Relaxed structures: RhCo2

Biaxial strain was applied to RhCo2 in the (0001) plane. Positive strain is tensile. The atoms and the rest of the lattice relaxed, so that the only stress is the imposed one.

RhCo2 (P-3m1), -1% biaxial strain in the (0001) plane, spin-polarized, relaxed in PBEsol:
{"group": "P-3m1", "cell": {"a": 2.544, "c": 12.297}, "sites": [["Co", "2d", "1/3", "2/3", 0.4197], ["Co", "2d", "1/3", "2/3", 0.7363], ["Rh", "2d", "1/3", "2/3", 0.093]]}

RhCo2 (P-3m1), +1% biaxial strain in the (0001) plane, spin-polarized, relaxed in PBEsol:
{"group": "P-3m1", "cell": {"a": 2.595, "c": 12.14}, "sites": [["Co", "2d", "1/3", "2/3", 0.4197], ["Co", "2d", "1/3", "2/3", 0.7366], ["Rh", "2d", "1/3", "2/3", 0.0929]]}

RhCo2 (P-3m1), +2% biaxial strain in the (0001) plane, spin-polarized, relaxed in PBEsol:
{"group": "P-3m1", "cell": {"a": 2.621, "c": 12.058}, "sites": [["Co", "2d", "1/3", "2/3", 0.4196], ["Co", "2d", "1/3", "2/3", 0.7367], ["Rh", "2d", "1/3", "2/3", 0.0928]]}

RhCo2 (P-3m1), +2% biaxial strain in the (0001) plane, other dimensions held, spin-polarized, relaxed in PBEsol:
{"group": "P-3m1", "cell": {"a": 2.621, "c": 12.219}, "sites": [["Co", "2d", "1/3", "2/3", 0.4195], ["Co", "2d", "1/3", "2/3", 0.7369], ["Rh", "2d", "1/3", "2/3", 0.0927]]}
